Monoclinic Ta2Te3 from first principles

This crystal was built from Ta2Se3 (P21/m) by replacing Se by Te.

We optimised the atoms and lattice with plane-wave PBEsol in VASP, keeping the symmetry. For comparison we relaxed it with the machine-learned potential PET-OMat-S and r2SCAN (VASP).

Computing times, on virtual CPUs of a shared Intel Xeon server
Method | k-points | One run
PBEsol (VASP) | 5×10×4 | 3.1 min on 2 CPUs
r2SCAN (VASP) | 5×10×4 | 2.9 min on 6 CPUs
HSE06 (VASP) | 3×5×2 | 6.2 min on 16 CPUs
PET-OMat-S | n/a | under 1 s on 1 CPU
One run is the wall time to compute the 10-atom cell from scratch, at fixed geometry with those k-points, plus any analysis of its bands, orbitals and charges, which differs between methods.

The density of states is a broadened average over interpolated bands, and can be 20% or more from the value at the Fermi level itself. A review of the runs doubts the volume per atom and formation energy from PBEsol (VASP), as the cell's symmetry or starting geometry may have kept it from a lower structure.

Monoclinic, P21/m (No. 11), with a = 7.533 Å, b = 3.534 Å, c = 10.193 Å, β = 111.6°
Te 2e (0.240, 1/4, 0.7046), 2e (0.286, 3/4, 0.0186), 2e (0.275, 1/4, 0.3234)
Ta 2e (0.001, 3/4, 0.1244), 2e (0.134, 3/4, 0.4778)

Property | Method and value
Formation energy (eV/atom) | PBEsol gives −0.293, PET-OMat-S gives −0.313, r2SCAN gives −0.358
Volume per atom (Å³) | PBEsol gives 25.23, PET-OMat-S gives 29.36, r2SCAN gives 27.75
Bulk modulus (GPa) | PET-OMat-S gives 17
Density of states within 0.4 eV of E_F (states/eV per atom) | PBEsol gives 0.40, r2SCAN gives 0.36

It has no band gap in PBEsol, and the states at the Fermi level are mainly Ta d and Te p.

At 0 K, PET-OMat-S finds no imaginary vibration in a supercell of 80 atoms.